Relaxed structures: Hf5Rh4Zn

In Hf5Rh4Zn, one Hf atom in 20 (site 1 of 3) was replaced by Zr or Nb. All runs used one cell of 40 atoms, in which the atoms and the lattice relaxed.

Hf5Rh4Zn (P4/mmm), relaxed in r2SCAN:
{"group": "P4/mmm", "cell": {"a": 3.311, "c": 15.781}, "sites": [["Hf", "1a", 0, 0, 0], ["Hf", "2g", 0, 0, 0.1995], ["Hf", "2g", 0, 0, 0.3973], ["Rh", "2h", 0.5, 0.5, 0.0986], ["Rh", "2h", 0.5, 0.5, 0.2982], ["Zn", "1d", 0.5, 0.5, 0.5]]}

Hf5Rh4Zn (P4/mmm), relaxed in PBEsol:
{"group": "P4/mmm", "cell": {"a": 3.294, "c": 15.635}, "sites": [["Hf", "1a", 0, 0, 0], ["Hf", "2g", 0, 0, 0.1996], ["Hf", "2g", 0, 0, 0.3974], ["Rh", "2h", 0.5, 0.5, 0.0986], ["Rh", "2h", 0.5, 0.5, 0.2984], ["Zn", "1d", 0.5, 0.5, 0.5]]}

Zr substituting for Hf (site 1 of 3) in Hf5Rh4Zn (P4/mmm), 1 in 20, relaxed in r2SCAN:
{"group": "I4/mmm", "cell": {"a": 6.625, "c": 31.566}, "sites": [["Hf", "2b", 0, 0, 0.5], ["Hf", "4c", 0, 0.5, 0], ["Hf", "4e", 0, 0, 0.0995], ["Hf", "4e", 0, 0, 0.1986], ["Hf", "4e", 0, 0, 0.3012], ["Hf", "4e", 0, 0, 0.3999], ["Hf", "8g", 0, 0.5, 0.0998], ["Hf", "8g", 0, 0.5, 0.1987], ["Rh", "16m", 0.2473, 0.2473, 0.4504], ["Rh", "16m", 0.2494, 0.2494, 0.1493], ["Zn", "8f", 0.25, 0.25, 0.25], ["Zr", "2a", 0, 0, 0]]}

Zr substituting for Hf (site 1 of 3) in Hf5Rh4Zn (P4/mmm), 1 in 20, relaxed in PBEsol:
{"group": "I4/mmm", "cell": {"a": 6.591, "c": 31.267}, "sites": [["Hf", "2b", 0, 0, 0.5], ["Hf", "4c", 0, 0.5, 0], ["Hf", "4e", 0, 0, 0.0993], ["Hf", "4e", 0, 0, 0.1986], ["Hf", "4e", 0, 0, 0.3012], ["Hf", "4e", 0, 0, 0.3998], ["Hf", "8g", 0, 0.5, 0.0998], ["Hf", "8g", 0, 0.5, 0.1987], ["Rh", "16m", 0.2472, 0.2472, 0.4504], ["Rh", "16m", 0.2494, 0.2494, 0.1493], ["Zn", "8f", 0.25, 0.25, 0.25], ["Zr", "2a", 0, 0, 0]]}

Nb substituting for Hf (site 1 of 3) in Hf5Rh4Zn (P4/mmm), 1 in 20, relaxed in r2SCAN:
{"group": "I4/mmm", "cell": {"a": 6.643, "c": 31.246}, "sites": [["Hf", "2b", 0, 0, 0.5], ["Hf", "4c", 0, 0.5, 0], ["Hf", "4e", 0, 0, 0.0927], ["Hf", "4e", 0, 0, 0.1967], ["Hf", "4e", 0, 0, 0.3004], ["Hf", "4e", 0, 0, 0.3984], ["Hf", "8g", 0, 0.5, 0.0993], ["Hf", "8g", 0, 0.5, 0.1985], ["Nb", "2a", 0, 0, 0], ["Rh", "16m", 0.2403, 0.2403, 0.4509], ["Rh", "16m", 0.2469, 0.2469, 0.1489], ["Zn", "8f", 0.25, 0.25, 0.25]]}

Nb substituting for Hf (site 1 of 3) in Hf5Rh4Zn (P4/mmm), 1 in 20, relaxed in PBEsol:
{"group": "I4/mmm", "cell": {"a": 6.605, "c": 30.991}, "sites": [["Hf", "2b", 0, 0, 0.5], ["Hf", "4c", 0, 0.5, 0], ["Hf", "4e", 0, 0, 0.0936], ["Hf", "4e", 0, 0, 0.1971], ["Hf", "4e", 0, 0, 0.3006], ["Hf", "4e", 0, 0, 0.3984], ["Hf", "8g", 0, 0.5, 0.0993], ["Hf", "8g", 0, 0.5, 0.1985], ["Nb", "2a", 0, 0, 0], ["Rh", "16m", 0.2415, 0.2415, 0.4509], ["Rh", "16m", 0.2467, 0.2467, 0.1489], ["Zn", "8f", 0.25, 0.25, 0.25]]}
